Relaxed structures: Mn2CoGe

The amount of Zn in Mn2CoGe was varied, by putting it in place of one Co atom in cells of 32 and 16 atoms. In each cell the atoms and the lattice relaxed.

Mn2CoGe (F-43m), spin-polarized, relaxed in WC (Quantum ESPRESSO) (doubtful):
{"group": "F-43m", "cell": {"a": 5.657}, "sites": [["Co", "4b", 0, 0, 0.5], ["Ge", "4d", 0.25, 0.25, 0.75], ["Mn", "4a", 0, 0, 0], ["Mn", "4c", 0.25, 0.25, 0.25]]}

Zn substituting for Co in Mn2CoGe (F-43m), 12.5% Zn, spin-polarized, relaxed in PBEsol (our DFT code) (doubtful):
{"group": "F-43m", "cell": {"a": 11.344}, "sites": [["Co", "4c", 0.25, 0.25, 0.25], ["Co", "24f", 0, 0, 0.2507], ["Ge", "16e", 0.1212, 0.1212, 0.8788], ["Ge", "16e", 0.1246, 0.1246, 0.3754], ["Mn", "4a", 0, 0, 0], ["Mn", "4b", 0, 0, 0.5], ["Mn", "16e", 0.1244, 0.1244, 0.6244], ["Mn", "16e", 0.1258, 0.1258, 0.1258], ["Mn", "24g", 0.0007, 0.25, 0.25], ["Zn", "4d", 0.25, 0.25, 0.75]]}

Zn substituting for Co in Mn2CoGe (F-43m), 12.5% Zn, spin-polarized, relaxed in r2SCAN (our DFT code) (doubtful):
{"group": "F-43m", "cell": {"a": 11.74}, "sites": [["Co", "4c", 0.25, 0.25, 0.25], ["Co", "24f", 0, 0, 0.2473], ["Ge", "16e", 0.1213, 0.1213, 0.8787], ["Ge", "16e", 0.1218, 0.1218, 0.3782], ["Mn", "4a", 0, 0, 0], ["Mn", "4b", 0, 0, 0.5], ["Mn", "16e", 0.123, 0.123, 0.623], ["Mn", "16e", 0.1262, 0.1262, 0.1262], ["Mn", "24g", 0.0014, 0.25, 0.25], ["Zn", "4d", 0.25, 0.25, 0.75]]}

Zn substituting for Co in Mn2CoGe (F-43m), 25% Zn, spin-polarized, relaxed in PBEsol (our DFT code) (doubtful):
{"group": "P-43m", "cell": {"a": 5.706}, "sites": [["Co", "3d", 0, 0, 0.5], ["Ge", "4e", 0.2405, 0.2405, 0.2405], ["Mn", "1a", 0, 0, 0], ["Mn", "3c", 0, 0.5, 0.5], ["Mn", "4e", 0.2499, 0.2499, 0.7501], ["Zn", "1b", 0.5, 0.5, 0.5]]}

Zn substituting for Co in Mn2CoGe (F-43m), 25% Zn, spin-polarized, relaxed in WC (Quantum ESPRESSO) (doubtful):
{"group": "P-43m", "cell": {"a": 5.72}, "sites": [["Co", "3d", 0, 0, 0.5], ["Ge", "4e", 0.2401, 0.2401, 0.2401], ["Mn", "1a", 0, 0, 0], ["Mn", "3c", 0, 0.5, 0.5], ["Mn", "4e", 0.2497, 0.2497, 0.7503], ["Zn", "1b", 0.5, 0.5, 0.5]]}

Zn substituting for Co in Mn2CoGe (F-43m), 25% Zn, spin-polarized, relaxed in r2SCAN (our DFT code) (doubtful):
{"group": "P-43m", "cell": {"a": 5.901}, "sites": [["Co", "3d", 0, 0, 0.5], ["Ge", "4e", 0.236, 0.236, 0.236], ["Mn", "1a", 0, 0, 0], ["Mn", "3c", 0, 0.5, 0.5], ["Mn", "4e", 0.2457, 0.2457, 0.7543], ["Zn", "1b", 0.5, 0.5, 0.5]]}
